Relaxed structures: SiC

In SiC, one Si atom in 35 (site 5 of 5) was replaced by Li, Ni or Cu. All runs used one cell of 70 atoms, in which the atoms and the lattice relaxed.

SiC (P3m1), relaxed in r2SCAN:
{"group": "P3m1", "cell": {"a": 3.078, "c": 12.593}, "sites": [["C", "1a", 0, 0, 0.4492], ["C", "1a", 0, 0, 0.8501], ["C", "1b", "1/3", "2/3", 0.2496], ["C", "1b", "1/3", "2/3", 0.6496], ["C", "1c", "2/3", "1/3", 0.0498], ["Si", "1a", 0, 0, 0.0001], ["Si", "1a", 0, 0, 0.5996], ["Si", "1b", "1/3", "2/3", 0.3995], ["Si", "1b", "1/3", "2/3", 0.8], ["Si", "1c", "2/3", "1/3", 0.1998]]}

Li substituting for Si (site 5 of 5) in SiC (P3m1), 1 in 35, spin-polarized, relaxed in r2SCAN:
{"group": "P3", "cell": {"a": 8.162, "c": 12.622}, "sites": [["C", "1a", 0, 0, 0.9651], ["C", "1b", "1/3", "2/3", 0.1501], ["C", "1b", "1/3", "2/3", 0.551], ["C", "1c", "2/3", "1/3", 0.3497], ["C", "1c", "2/3", "1/3", 0.7505], ["C", "3d", 0.0478, 0.2382, 0.5503], ["C", "3d", 0.048, 0.2395, 0.1511], ["C", "3d", 0.0956, 0.4766, 0.3504], ["C", "3d", 0.0964, 0.4752, 0.7505], ["C", "3d", 0.143, 0.714, 0.9506], ["C", "3d", 0.2382, 0.1905, 0.3503], ["C", "3d", 0.2638, 0.2105, 0.745], ["C", "3d", 0.429, 0.1425, 0.9506], ["C", "3d", 0.4759, 0.3806, 0.1499], ["C", "3d", 0.4778, 0.3824, 0.5497], ["Li", "1a", 0, 0, 0.7992], ["Si", "1b", "1/3", "2/3", 0.0004], ["Si", "1b", "1/3", "2/3", 0.4007], ["Si", "1c", "2/3", "1/3", 0.1996], ["Si", "1c", "2/3", "1/3", 0.6005], ["Si", "3d", 0.0477, 0.2383, 0.4], ["Si", "3d", 0.0479, 0.2393, 0.0003], ["Si", "3d", 0.0954, 0.4759, 0.6006], ["Si", "3d", 0.0954, 0.4771, 0.2003], ["Si", "3d", 0.1433, 0.7135, 0.8011], ["Si", "3d", 0.238, 0.1903, 0.2], ["Si", "3d", 0.2382, 0.1904, 0.599], ["Si", "3d", 0.4292, 0.1412, 0.801], ["Si", "3d", 0.4758, 0.3804, 0.0001], ["Si", "3d", 0.4766, 0.3812, 0.3998]]}

Li substituting for Si (site 5 of 5) in SiC (P3m1), 1 in 35, spin-polarized, relaxed in PBEsol:
{"group": "P3", "cell": {"a": 8.162, "c": 12.621}, "sites": [["C", "1a", 0, 0, 0.2496], ["C", "1a", 0, 0, 0.6503], ["C", "1b", "1/3", "2/3", 0.0349], ["C", "1c", "2/3", "1/3", 0.449], ["C", "1c", "2/3", "1/3", 0.8499], ["C", "3d", 0.0468, 0.8092, 0.0494], ["C", "3d", 0.0938, 0.6187, 0.8489], ["C", "3d", 0.0951, 0.6188, 0.4498], ["C", "3d", 0.1237, 0.4039, 0.2548], ["C", "3d", 0.1429, 0.4285, 0.6497], ["C", "3d", 0.2379, 0.0491, 0.4504], ["C", "3d", 0.238, 0.0472, 0.8501], ["C", "3d", 0.4289, 0.2856, 0.6496], ["C", "3d", 0.4299, 0.288, 0.2495], ["C", "3d", 0.4763, 0.0957, 0.0494], ["Li", "1b", "1/3", "2/3", 0.2003], ["Si", "1a", 0, 0, 0.3995], ["Si", "1a", 0, 0, 0.8004], ["Si", "1c", "2/3", "1/3", 0.5993], ["Si", "1c", "2/3", "1/3", 0.9997], ["Si", "3d", 0.0458, 0.8077, 0.1991], ["Si", "3d", 0.094, 0.6187, 0.9999], ["Si", "3d", 0.095, 0.6189, 0.6], ["Si", "3d", 0.1431, 0.4287, 0.8], ["Si", "3d", 0.1431, 0.4287, 0.4006], ["Si", "3d", 0.2379, 0.0478, 0.6003], ["Si", "3d", 0.238, 0.047, 0], ["Si", "3d", 0.4287, 0.2861, 0.3994], ["Si", "3d", 0.4288, 0.2848, 0.7997], ["Si", "3d", 0.4762, 0.0958, 0.199]]}

Li substituting for Si (site 5 of 5) in SiC (P3m1), 1 in 35, spin-polarized, relaxed in r2SCAN+rVV10:
{"group": "P3", "cell": {"a": 8.154, "c": 12.61}, "sites": [["C", "1a", 0, 0, 0.9648], ["C", "1b", "1/3", "2/3", 0.3497], ["C", "1b", "1/3", "2/3", 0.7505], ["C", "1c", "2/3", "1/3", 0.1501], ["C", "1c", "2/3", "1/3", 0.551], ["C", "3d", 0.0477, 0.2382, 0.3503], ["C", "3d", 0.0532, 0.2634, 0.7451], ["C", "3d", 0.0953, 0.4759, 0.1499], ["C", "3d", 0.0954, 0.4777, 0.5497], ["C", "3d", 0.1425, 0.7135, 0.9506], ["C", "3d", 0.2382, 0.1904, 0.5503], ["C", "3d", 0.2394, 0.1915, 0.151], ["C", "3d", 0.429, 0.143, 0.9506], ["C", "3d", 0.4753, 0.3788, 0.7505], ["C", "3d", 0.4766, 0.3811, 0.3504], ["Li", "1a", 0, 0, 0.7991], ["Si", "1b", "1/3", "2/3", 0.1996], ["Si", "1b", "1/3", "2/3", 0.6005], ["Si", "1c", "2/3", "1/3", 0.0004], ["Si", "1c", "2/3", "1/3", 0.4007], ["Si", "3d", 0.0477, 0.238, 0.2], ["Si", "3d", 0.0478, 0.238, 0.5991], ["Si", "3d", 0.0954, 0.4758, 0.0001], ["Si", "3d", 0.0954, 0.4766, 0.3998], ["Si", "3d", 0.1411, 0.712, 0.8011], ["Si", "3d", 0.2383, 0.1906, 0.4], ["Si", "3d", 0.2393, 0.1914, 0.0002], ["Si", "3d", 0.4296, 0.1433, 0.8011], ["Si", "3d", 0.4759, 0.3805, 0.6006], ["Si", "3d", 0.4771, 0.3817, 0.2003]]}

Ni substituting for Si (site 5 of 5) in SiC (P3m1), 1 in 35, spin-polarized, relaxed in r2SCAN:
{"group": "P3", "cell": {"a": 8.146, "c": 12.617}, "sites": [["C", "1a", 0, 0, 0.2497], ["C", "1a", 0, 0, 0.6501], ["C", "1b", "1/3", "2/3", 0.4492], ["C", "1b", "1/3", "2/3", 0.85], ["C", "1c", "2/3", "1/3", 0.0434], ["C", "3d", 0.0474, 0.8093, 0.8502], ["C", "3d", 0.0481, 0.8101, 0.4498], ["C", "3d", 0.0954, 0.6191, 0.0496], ["C", "3d", 0.143, 0.4287, 0.2497], ["C", "3d", 0.1432, 0.4287, 0.6497], ["C", "3d", 0.238, 0.0474, 0.0495], ["C", "3d", 0.4215, 0.2843, 0.2522], ["C", "3d", 0.4285, 0.2856, 0.6497], ["C", "3d", 0.4756, 0.0944, 0.8494], ["C", "3d", 0.476, 0.0949, 0.4498], ["Ni", "1c", "2/3", "1/3", 0.1985], ["Si", "1a", 0, 0, 0.3997], ["Si", "1a", 0, 0, 0.8002], ["Si", "1b", "1/3", "2/3", 0.5995], ["Si", "1b", "1/3", "2/3", 0.9998], ["Si", "3d", 0.0474, 0.8093, 0.9999], ["Si", "3d", 0.0477, 0.8096, 0.6], ["Si", "3d", 0.0949, 0.6181, 0.1991], ["Si", "3d", 0.1429, 0.4285, 0.3997], ["Si", "3d", 0.1433, 0.4287, 0.7998], ["Si", "3d", 0.2392, 0.0472, 0.1989], ["Si", "3d", 0.4287, 0.2857, 0.8], ["Si", "3d", 0.4293, 0.2858, 0.4004], ["Si", "3d", 0.476, 0.095, 0.6], ["Si", "3d", 0.4762, 0.0952, 0.9997]]}

Ni substituting for Si (site 5 of 5) in SiC (P3m1), 1 in 35, spin-polarized, relaxed in PBEsol:
{"group": "P3", "cell": {"a": 8.144, "c": 12.613}, "sites": [["C", "1a", 0, 0, 0.0442], ["C", "1b", "1/3", "2/3", 0.2496], ["C", "1b", "1/3", "2/3", 0.65], ["C", "1c", "2/3", "1/3", 0.4492], ["C", "1c", "2/3", "1/3", 0.85], ["C", "3d", 0.0477, 0.8095, 0.6498], ["C", "3d", 0.0487, 0.8054, 0.2518], ["C", "3d", 0.0953, 0.6193, 0.8501], ["C", "3d", 0.0954, 0.6188, 0.4497], ["C", "3d", 0.1427, 0.4288, 0.0495], ["C", "3d", 0.2385, 0.0478, 0.4499], ["C", "3d", 0.2389, 0.0478, 0.8495], ["C", "3d", 0.4288, 0.2859, 0.0496], ["C", "3d", 0.4766, 0.0953, 0.6497], ["C", "3d", 0.4767, 0.0952, 0.2498], ["Ni", "1a", 0, 0, 0.1982], ["Si", "1b", "1/3", "2/3", 0.3996], ["Si", "1b", "1/3", "2/3", 0.8002], ["Si", "1c", "2/3", "1/3", 0.5995], ["Si", "1c", "2/3", "1/3", 0.9998], ["Si", "3d", 0.0475, 0.8105, 0.4003], ["Si", "3d", 0.0477, 0.8097, 0.8001], ["Si", "3d", 0.0953, 0.6193, 0.9999], ["Si", "3d", 0.0953, 0.6191, 0.5999], ["Si", "3d", 0.1412, 0.4272, 0.1988], ["Si", "3d", 0.2383, 0.0477, 0], ["Si", "3d", 0.2384, 0.0477, 0.6], ["Si", "3d", 0.4278, 0.2842, 0.1991], ["Si", "3d", 0.4763, 0.0951, 0.3996], ["Si", "3d", 0.4767, 0.0953, 0.7998]]}

Ni substituting for Si (site 5 of 5) in SiC (P3m1), 1 in 35, spin-polarized, relaxed in r2SCAN+rVV10:
{"group": "P3", "cell": {"a": 8.138, "c": 12.605}, "sites": [["C", "1a", 0, 0, 0.9564], ["C", "1b", "1/3", "2/3", 0.1499], ["C", "1b", "1/3", "2/3", 0.5508], ["C", "1c", "2/3", "1/3", 0.3499], ["C", "1c", "2/3", "1/3", 0.7504], ["C", "3d", 0.0477, 0.2384, 0.5502], ["C", "3d", 0.0479, 0.239, 0.1506], ["C", "3d", 0.0954, 0.4764, 0.7503], ["C", "3d", 0.0954, 0.4766, 0.3503], ["C", "3d", 0.1429, 0.7142, 0.9504], ["C", "3d", 0.2382, 0.1905, 0.3503], ["C", "3d", 0.2449, 0.196, 0.7479], ["C", "3d", 0.4287, 0.1427, 0.9505], ["C", "3d", 0.476, 0.3808, 0.1498], ["C", "3d", 0.4767, 0.3814, 0.5502], ["Ni", "1a", 0, 0, 0.8015], ["Si", "1b", "1/3", "2/3", 0.0002], ["Si", "1b", "1/3", "2/3", 0.4005], ["Si", "1c", "2/3", "1/3", 0.1998], ["Si", "1c", "2/3", "1/3", 0.6003], ["Si", "3d", 0.0477, 0.2384, 0.4001], ["Si", "3d", 0.0477, 0.2382, 0.0002], ["Si", "3d", 0.0952, 0.4762, 0.6004], ["Si", "3d", 0.0953, 0.4767, 0.2002], ["Si", "3d", 0.1435, 0.7153, 0.8009], ["Si", "3d", 0.2374, 0.1898, 0.5996], ["Si", "3d", 0.238, 0.1903, 0.2], ["Si", "3d", 0.4274, 0.1413, 0.8011], ["Si", "3d", 0.476, 0.3807, 0.0001], ["Si", "3d", 0.4763, 0.381, 0.4]]}

Cu substituting for Si (site 5 of 5) in SiC (P3m1), 1 in 35, spin-polarized, relaxed in r2SCAN:
{"group": "P3", "cell": {"a": 8.155, "c": 12.612}, "sites": [["C", "1a", 0, 0, 0.9596], ["C", "1b", "1/3", "2/3", 0.15], ["C", "1b", "1/3", "2/3", 0.5509], ["C", "1c", "2/3", "1/3", 0.3499], ["C", "1c", "2/3", "1/3", 0.7504], ["C", "3d", 0.0477, 0.2382, 0.5504], ["C", "3d", 0.0478, 0.239, 0.1507], ["C", "3d", 0.0954, 0.4765, 0.3504], ["C", "3d", 0.096, 0.4757, 0.7504], ["C", "3d", 0.1429, 0.714, 0.9504], ["C", "3d", 0.2382, 0.1905, 0.3503], ["C", "3d", 0.2529, 0.202, 0.7472], ["C", "3d", 0.4289, 0.1426, 0.9504], ["C", "3d", 0.476, 0.3807, 0.1499], ["C", "3d", 0.4772, 0.3818, 0.5501], ["Cu", "1a", 0, 0, 0.8005], ["Si", "1b", "1/3", "2/3", 0.0002], ["Si", "1b", "1/3", "2/3", 0.4006], ["Si", "1c", "2/3", "1/3", 0.1997], ["Si", "1c", "2/3", "1/3", 0.6005], ["Si", "3d", 0.0477, 0.2383, 0.4002], ["Si", "3d", 0.0479, 0.2394, 0.0001], ["Si", "3d", 0.0953, 0.476, 0.6005], ["Si", "3d", 0.0953, 0.4768, 0.2002], ["Si", "3d", 0.1432, 0.7141, 0.8007], ["Si", "3d", 0.2379, 0.1902, 0.5996], ["Si", "3d", 0.2381, 0.1904, 0.2], ["Si", "3d", 0.4288, 0.1416, 0.8007], ["Si", "3d", 0.4759, 0.3805, 0], ["Si", "3d", 0.4764, 0.3811, 0.4]]}

Cu substituting for Si (site 5 of 5) in SiC (P3m1), 1 in 35, spin-polarized, relaxed in PBEsol:
{"group": "P3", "cell": {"a": 8.154, "c": 12.609}, "sites": [["C", "1a", 0, 0, 0.9587], ["C", "1b", "1/3", "2/3", 0.35], ["C", "1b", "1/3", "2/3", 0.7504], ["C", "1c", "2/3", "1/3", 0.15], ["C", "1c", "2/3", "1/3", 0.5509], ["C", "3d", 0.0477, 0.2381, 0.3503], ["C", "3d", 0.0506, 0.2512, 0.7476], ["C", "3d", 0.0953, 0.476, 0.1499], ["C", "3d", 0.0954, 0.4771, 0.5501], ["C", "3d", 0.1427, 0.7137, 0.9504], ["C", "3d", 0.2383, 0.1905, 0.5504], ["C", "3d", 0.2389, 0.1911, 0.1506], ["C", "3d", 0.4289, 0.1429, 0.9504], ["C", "3d", 0.4759, 0.3799, 0.7504], ["C", "3d", 0.4765, 0.3811, 0.3504], ["Cu", "1a", 0, 0, 0.8006], ["Si", "1b", "1/3", "2/3", 0.1997], ["Si", "1b", "1/3", "2/3", 0.6006], ["Si", "1c", "2/3", "1/3", 0.0002], ["Si", "1c", "2/3", "1/3", 0.4006], ["Si", "3d", 0.0476, 0.2376, 0.5998], ["Si", "3d", 0.0477, 0.238, 0.1999], ["Si", "3d", 0.0954, 0.4764, 0.4], ["Si", "3d", 0.0954, 0.4759, 0], ["Si", "3d", 0.1415, 0.713, 0.8007], ["Si", "3d", 0.2383, 0.1906, 0.4002], ["Si", "3d", 0.2392, 0.1913, 0.9999], ["Si", "3d", 0.4287, 0.1431, 0.8007], ["Si", "3d", 0.4761, 0.3809, 0.6005], ["Si", "3d", 0.4769, 0.3815, 0.2002]]}

Cu substituting for Si (site 5 of 5) in SiC (P3m1), 1 in 35, spin-polarized, relaxed in r2SCAN+rVV10:
{"group": "P3", "cell": {"a": 8.147, "c": 12.6}, "sites": [["C", "1a", 0, 0, 0.2496], ["C", "1a", 0, 0, 0.6501], ["C", "1b", "1/3", "2/3", 0.4491], ["C", "1b", "1/3", "2/3", 0.85], ["C", "1c", "2/3", "1/3", 0.0406], ["C", "3d", 0.0474, 0.8093, 0.8502], ["C", "3d", 0.0485, 0.8105, 0.4499], ["C", "3d", 0.0956, 0.6193, 0.0496], ["C", "3d", 0.1424, 0.4293, 0.2496], ["C", "3d", 0.1431, 0.4288, 0.6496], ["C", "3d", 0.2377, 0.047, 0.0496], ["C", "3d", 0.4141, 0.2825, 0.2527], ["C", "3d", 0.4285, 0.2856, 0.6497], ["C", "3d", 0.4756, 0.0944, 0.8494], ["C", "3d", 0.4762, 0.0951, 0.4496], ["Cu", "1c", "2/3", "1/3", 0.1995], ["Si", "1a", 0, 0, 0.3995], ["Si", "1a", 0, 0, 0.8003], ["Si", "1b", "1/3", "2/3", 0.5994], ["Si", "1b", "1/3", "2/3", 0.9998], ["Si", "3d", 0.0472, 0.8092, 0], ["Si", "3d", 0.0477, 0.8097, 0.6], ["Si", "3d", 0.0958, 0.6192, 0.1993], ["Si", "3d", 0.1427, 0.4286, 0.3995], ["Si", "3d", 0.1435, 0.4287, 0.7998], ["Si", "3d", 0.2379, 0.0461, 0.1993], ["Si", "3d", 0.4286, 0.2856, 0.8], ["Si", "3d", 0.4288, 0.2857, 0.4004], ["Si", "3d", 0.4752, 0.0939, 0.9999], ["Si", "3d", 0.4761, 0.0951, 0.5998]]}
